Relaxed structures: LiFeSSe

Films of LiFeSSe with (11-20) faces were cut to different thicknesses. Each has the bulk's composition, and bare surfaces. Indices refer to the conventional cell of the ordered crystal (P3m1). The in-plane lattice was held at the bulk's, and all atoms relaxed.

The (11-20) surface of LiFeSSe (P3m1), 3.5 Å film, relaxed in LDA (doubtful):
8
Lattice="6.4043 0 0 0 6.0777 0 0 0 14.7518" pbc="T T F"
Se 1.545 4.559 6.344
S 4.075 1.519 6.489
Fe 2.889 0 7.376
Li 5.9 0 7.374
Fe 2.889 3.039 7.376
Li 5.9 3.038 7.378
S 4.075 4.558 8.263
Se 1.545 1.52 8.407

The (11-20) surface of LiFeSSe (P3m1), 5.3 Å film, relaxed in LDA (doubtful):
12
Lattice="6.4043 0 0 0 6.0777 0 0 0 16.5036" pbc="T T F"
Se 1.138 4.695 5.876
Li 6.28 0.701 6.131
S 3.937 1.218 6.484
Fe 2.592 5.823 7.093
Se 1.215 1.304 8.252
Fe 3.325 2.142 8.252
Li 0.958 3.902 8.252
S 3.433 4.244 8.252
Fe 2.592 5.823 9.411
S 3.937 1.218 10.02
Li 6.28 0.701 10.372
Se 1.138 4.695 10.628

The (11-20) surface of LiFeSSe (P3m1), 7.0 Å film, relaxed in LDA (doubtful):
16
Lattice="6.4043 0 0 0 6.0777 0 0 0 18.2554" pbc="T T F"
Se 1.131 4.881 6.157
Li 6.362 0.909 6.279
S 3.94 0.865 6.7
Fe 2.507 5.784 7.695
Li 6.296 3.947 7.978
S 3.816 4.142 8.15
Se 1.278 1.701 8.322
Fe 3.489 2.081 8.295
Se 1.278 4.739 9.934
Fe 3.489 5.12 9.961
S 3.816 1.103 10.105
Li 6.296 0.908 10.277
Fe 2.507 2.745 10.56
S 3.94 3.904 11.555
Li 6.362 3.948 11.976
Se 1.131 1.843 12.098

The (11-20) surface of LiFeSSe (P3m1), 8.8 Å film, relaxed in LDA (doubtful):
20
Lattice="6.4043 0 0 0 6.0777 0 0 0 20.0072" pbc="T T F"
Li 0.318 0.736 5.829
Se 1.359 4.598 6.028
S 4.455 0.708 6.805
Fe 2.689 5.737 7.39
Li 5.866 4.777 7.753
Se 1.352 1.478 7.942
Fe 3.506 2.032 8.148
S 3.389 4.081 8.455
S 3.774 1.223 10.004
Li 6.323 1.15 10.004
Se 0.503 4.756 10.004
Fe 2.772 5.351 10.004
S 3.389 4.081 11.552
Fe 3.506 2.032 11.859
Se 1.352 1.478 12.065
Li 5.866 4.777 12.255
Fe 2.689 5.737 12.617
S 4.455 0.708 13.202
Se 1.359 4.598 13.979
Li 0.318 0.736 14.178
